Relaxed structures: Ta2N

In Ta2N, every Ta atom was replaced by Nb or Mo. Each began in the structure of Ta2N, and the atoms and the lattice relaxed within its symmetry.

Ta2N (P-31m), relaxed in TM (VASP):
{"group": "P-31m", "cell": {"a": 5.285, "c": 4.934}, "sites": [["N", "1a", 0, 0, 0], ["N", "2d", "1/3", "2/3", 0.5], ["Ta", "6k", 0, 0.3335, 0.2466]]}

Nb2N (P-31m), relaxed in PBEsol (our DFT code):
{"group": "P-31m", "cell": {"a": 5.263, "c": 4.95}, "sites": [["N", "1a", 0, 0, 0], ["N", "2d", "1/3", "2/3", 0.5], ["Nb", "6k", 0, 0.3336, 0.2489]]}

Nb2N (P-31m), relaxed in TM (VASP):
{"group": "P-31m", "cell": {"a": 5.287, "c": 4.977}, "sites": [["N", "1a", 0, 0, 0], ["N", "2d", "1/3", "2/3", 0.5], ["Nb", "6k", 0, 0.3337, 0.2484]]}

Nb2N (P-31m), relaxed in HSE06 (our DFT code):
{"group": "P-31m", "cell": {"a": 5.267, "c": 4.955}, "sites": [["N", "1a", 0, 0, 0], ["N", "2d", "1/3", "2/3", 0.5], ["Nb", "6k", 0, 0.3342, 0.2484]]}

Mo2N (P-31m), relaxed in PBEsol (our DFT code):
{"group": "P-31m", "cell": {"a": 5.104, "c": 4.774}, "sites": [["Mo", "6k", 0, 0.3253, 0.2519], ["N", "1a", 0, 0, 0], ["N", "2d", "1/3", "2/3", 0.5]]}

Mo2N (P-31m), relaxed in TM (VASP):
{"group": "P-31m", "cell": {"a": 5.127, "c": 4.817}, "sites": [["Mo", "6k", 0, 0.3254, 0.251], ["N", "1a", 0, 0, 0], ["N", "2d", "1/3", "2/3", 0.5]]}

Mo2N (P-31m), relaxed in HSE06 (our DFT code):
{"group": "P-31m", "cell": {"a": 5.105, "c": 4.758}, "sites": [["Mo", "6k", 0, 0.3235, 0.2532], ["N", "1a", 0, 0, 0], ["N", "2d", "1/3", "2/3", 0.5]]}

Mo2N (P-31m), held on the lattice of Ta2N, relaxed in PBEsol (our DFT code):
{"group": "P-31m", "cell": {"a": 5.263, "c": 4.913}, "sites": [["Mo", "6k", 0, 0.3212, 0.2572], ["N", "1a", 0, 0, 0], ["N", "2d", "1/3", "2/3", 0.5]]}

Mo2N (P-31m), held on the lattice of Ta2N, relaxed in r2SCAN (our DFT code):
{"group": "P-31m", "cell": {"a": 5.289, "c": 4.934}, "sites": [["Mo", "6k", 0, 0.3201, 0.2566], ["N", "1a", 0, 0, 0], ["N", "2d", "1/3", "2/3", 0.5]]}

Mo2N (P-31m), held on the lattice of Ta2N, relaxed in TM (VASP):
{"group": "P-31m", "cell": {"a": 5.285, "c": 4.934}, "sites": [["Mo", "6k", 0, 0.3216, 0.2556], ["N", "1a", 0, 0, 0], ["N", "2d", "1/3", "2/3", 0.5]]}

Mo2N (P-31m), held on the lattice of Ta2N, relaxed in HSE06 (our DFT code):
{"group": "P-31m", "cell": {"a": 5.276, "c": 4.924}, "sites": [["Mo", "6k", 0, 0.3187, 0.2596], ["N", "1a", 0, 0, 0], ["N", "2d", "1/3", "2/3", 0.5]]}
